Relaxed structures: Mn3IrRhSe8

Hydrostatic pressure was applied to Mn3IrRhSe8. The atoms and the lattice relaxed at each pressure.

Mn3IrRhSe8 (Cm), spin-polarized, not the ground state, relaxed in PBEsol:
{"group": "Cm", "cell": {"a": 12.448, "b": 7.197, "c": 6.405, "beta": 109.65}, "sites": [["Ir", "2a", 0.2515, 0.5, 0.4865], ["Mn", "2a", 0.0081, 0, 0.9993], ["Mn", "4b", 0.4936, 0.2469, 0.4965], ["Rh", "2a", 0.2534, 0, 0.5168], ["Se", "2a", 0.1153, 0, 0.7203], ["Se", "2a", 0.1217, 0.5, 0.7109], ["Se", "2a", 0.3745, 0, 0.2741], ["Se", "2a", 0.3819, 0.5, 0.2612], ["Se", "4b", 0.1287, 0.2412, 0.2883], ["Se", "4b", 0.3745, 0.2593, 0.7307]]}

Mn3IrRhSe8 (Cm), at 1 GPa, spin-polarized, not the ground state, relaxed in PBEsol:
{"group": "Cm", "cell": {"a": 12.233, "b": 7.174, "c": 6.121, "beta": 106.63}, "sites": [["Ir", "2a", 0.2368, 0.5, 0.499], ["Mn", "2a", 0.497, 0.5, 0.9942], ["Mn", "4b", 0.0021, 0.2574, 0.5022], ["Rh", "2a", 0.26, 0, 0.4964], ["Se", "2a", 0.1096, 0.5, 0.7507], ["Se", "2a", 0.1199, 0, 0.7224], ["Se", "2a", 0.3827, 0.5, 0.285], ["Se", "2a", 0.392, 0, 0.2558], ["Se", "4b", 0.1339, 0.2362, 0.2648], ["Se", "4b", 0.3651, 0.2626, 0.7313]]}

Mn3IrRhSe8 (Cm), at 2 GPa, spin-polarized, not the ground state, relaxed in PBEsol:
{"group": "Cm", "cell": {"a": 11.784, "b": 7.087, "c": 5.876, "beta": 104.16}, "sites": [["Ir", "2a", 0.2781, 0, 0.4795], ["Mn", "2a", 0.0019, 0, 0.0042], ["Mn", "4b", 0.498, 0.2345, 0.4996], ["Rh", "2a", 0.2244, 0.5, 0.523], ["Se", "2a", 0.094, 0.5, 0.7814], ["Se", "2a", 0.1189, 0, 0.7067], ["Se", "2a", 0.3793, 0.5, 0.2874], ["Se", "2a", 0.4064, 0, 0.2138], ["Se", "4b", 0.1427, 0.2329, 0.249], ["Se", "4b", 0.3577, 0.2675, 0.7535]]}

Mn3IrRhSe8 (Cm), at 4 GPa, spin-polarized, not the ground state, relaxed in PBEsol:
{"group": "Cm", "cell": {"a": 11.572, "b": 6.995, "c": 5.751, "beta": 103.64}, "sites": [["Ir", "2a", 0.286, 0, 0.4745], ["Mn", "2a", 0.0019, 0, 0.0038], ["Mn", "4b", 0.4986, 0.2302, 0.5], ["Rh", "2a", 0.2152, 0.5, 0.528], ["Se", "2a", 0.0888, 0.5, 0.7974], ["Se", "2a", 0.1185, 0, 0.704], ["Se", "2a", 0.3802, 0.5, 0.2906], ["Se", "2a", 0.4117, 0, 0.1993], ["Se", "4b", 0.144, 0.2295, 0.242], ["Se", "4b", 0.3563, 0.2719, 0.7592]]}
